Relaxed structures: Mo2SSe2Te

One point defect at a time was put into Mo2SSe2Te: S vacancy; Mo vacancy (next to 3 S and 3 Se); Te vacancy. The perfect cell has 24 atoms. Its lattice was held, and the atoms relaxed.

A neutral S vacancy in Mo2SSe2Te (P3m1), 24-atom cell, relaxed in r2SCAN+rVV10 (VASP):
{"group": "P3m1", "cell": {"a": 6.658, "c": 13.176}, "sites": [["Mo", "1a", 0, 0, 0.7418], ["Mo", "1c", "2/3", "1/3", 0.2478], ["Mo", "3d", 0.0001, 0.5001, 0.7421], ["Mo", "3d", 0.1669, 0.3338, 0.247], ["S", "3d", 0.5012, 0.0025, 0.135], ["Se", "1a", 0, 0, 0.3686], ["Se", "1c", "2/3", "1/3", 0.618], ["Se", "3d", 0.005, 0.5025, 0.374], ["Se", "3d", 0.1667, 0.3334, 0.6177], ["Te", "1c", "2/3", "1/3", 0.886], ["Te", "3d", 0.1664, 0.3328, 0.886]]}

A neutral S vacancy in Mo2SSe2Te (P3m1), 24-atom cell, relaxed in rev-vdW-DF2 (VASP):
{"group": "P3m1", "cell": {"a": 6.646, "c": 13.084}, "sites": [["Mo", "1a", 0, 0, 0.2471], ["Mo", "1b", "1/3", "2/3", 0.7418], ["Mo", "3d", 0.0006, 0.5003, 0.2464], ["Mo", "3d", 0.3335, 0.1668, 0.7422], ["S", "3d", 0.331, 0.1655, 0.1328], ["Se", "1a", 0, 0, 0.6159], ["Se", "1b", "1/3", "2/3", 0.3711], ["Se", "3d", 0.3383, 0.1692, 0.3755], ["Se", "3d", 0.5, 0.0001, 0.6156], ["Te", "1a", 0, 0, 0.8885], ["Te", "3d", 0.0006, 0.5003, 0.8885]]}

A neutral Mo vacancy (next to 3 S and 3 Se) in Mo2SSe2Te (P3m1), 24-atom cell, spin-polarized, relaxed in rev-vdW-DF2 (VASP):
{"group": "P3m1", "cell": {"a": 6.646, "c": 13.084}, "sites": [["Mo", "1a", 0, 0, 0.7443], ["Mo", "3d", 0.1715, 0.3429, 0.2392], ["Mo", "3d", 0.5, 0.0001, 0.7432], ["S", "1a", 0, 0, 0.1284], ["S", "3d", 0.5033, 0.0065, 0.1362], ["Se", "1a", 0, 0, 0.3665], ["Se", "1c", "2/3", "1/3", 0.6164], ["Se", "3d", 0.0169, 0.5085, 0.3768], ["Se", "3d", 0.166, 0.3319, 0.6171], ["Te", "1c", "2/3", "1/3", 0.8895], ["Te", "3d", 0.1671, 0.3342, 0.8902]]}

A neutral Te vacancy in Mo2SSe2Te (P3m1), 24-atom cell, relaxed in r2SCAN+rVV10 (VASP):
{"group": "P3m1", "cell": {"a": 6.658, "c": 13.176}, "sites": [["Mo", "1a", 0, 0, 0.7422], ["Mo", "1c", "2/3", "1/3", 0.247], ["Mo", "3d", 0.1667, 0.3334, 0.2465], ["Mo", "3d", 0.5085, 0.0171, 0.7419], ["S", "1a", 0, 0, 0.1332], ["S", "3d", 0.5004, 0.0007, 0.1332], ["Se", "1a", 0, 0, 0.3731], ["Se", "1c", "2/3", "1/3", 0.6128], ["Se", "3d", 0.0004, 0.5002, 0.3732], ["Se", "3d", 0.1703, 0.3406, 0.6206], ["Te", "3d", 0.1662, 0.3324, 0.8858]]}

A neutral Te vacancy in Mo2SSe2Te (P3m1), 24-atom cell, relaxed in rev-vdW-DF2 (VASP):
{"group": "P3m1", "cell": {"a": 6.646, "c": 13.084}, "sites": [["Mo", "1a", 0, 0, 0.7422], ["Mo", "1c", "2/3", "1/3", 0.2468], ["Mo", "3d", 0.1667, 0.3334, 0.2463], ["Mo", "3d", 0.5088, 0.0176, 0.7421], ["S", "1a", 0, 0, 0.1315], ["S", "3d", 0.5004, 0.0008, 0.1315], ["Se", "1a", 0, 0, 0.3753], ["Se", "1c", "2/3", "1/3", 0.6104], ["Se", "3d", 0.0004, 0.5002, 0.3753], ["Se", "3d", 0.1703, 0.3406, 0.6186], ["Te", "3d", 0.1663, 0.3326, 0.8882]]}
